Computed properties of InGaAl4N6 (R3)

This crystal was derived from GaAl2N3 (R3; itself made from AlN by substitution) by replacing 50% of the Ga by In in an ordered pattern.

Method
The geometry is from PBE (VASP, 520 eV cutoff) under symmetry constraints. Single-point runs followed with the hybrid HSE06@PBE (GPAW) and r2SCAN (VASP). Values from the machine-learned potential PET-OMAD-S+D3(BJ) follow a separate relaxation.

Computing times, on virtual CPUs of a shared server
Method | k-points | One run
PBE (VASP) | 6×6×6 | not given
r2SCAN (VASP) | 6×6×6 | not given
HSE06@PBE (GPAW) | 3×3×3 | 2.4 min on 2 CPUs
PET-OMAD-S+D3(BJ) | n/a | under 1 s on 1 CPU
One run is the wall time to compute the 12-atom cell from scratch, at fixed geometry with those k-points, plus any analysis of its bands, orbitals and charges, which differs between methods.

Structure
The crystal is trigonal (R3). Its primitive cell in extended XYZ format, in Å:
12
Lattice="0 3.2155 -5.1927 2.7847 -1.6078 -5.1927 -2.7847 -1.6078 -5.1927" pbc="T T T"
N 0 0 -11.057
N 1.033 1.465 -8.478
N 0 0 -0.495
N 0.752 -1.627 -8.478
N 0 0 -5.709
N -1.785 0.162 -8.478
Al 0 0 -13.003
Al -1.823 0.026 -10.378
Al 0.934 1.566 -10.378
Al 0.889 -1.592 -10.378
In 0 0 -2.639
Ga 0 0 -7.737

Al has 4 N at 1.88 to 1.97 Å; In has 4 N at 2.13 to 2.14 Å; Ga has 4 N at 1.94 to 2.03 Å.

Stability
At 0 K, PET-OMAD-S+D3(BJ) finds no imaginary vibration at the zone centre.

Properties
Property | Method and value
Band gap (eV) | PBE gives 2.47, HSE06@PBE gives 3.70, r2SCAN gives 2.97
Formation energy (eV/atom) | PBE gives −0.961, PET-OMAD-S+D3(BJ) gives −1.129
Volume per atom (Å³) | PBE gives 11.62, PET-OMAD-S+D3(BJ) gives 11.17
Bulk modulus (GPa) | PET-OMAD-S+D3(BJ) gives 188
Harmonic-mean electron mass (m_e) | PBE gives 0.236
Harmonic-mean hole mass (m_e) | PBE gives 0.89

In PBE the gap is direct; the valence edge is mainly N p.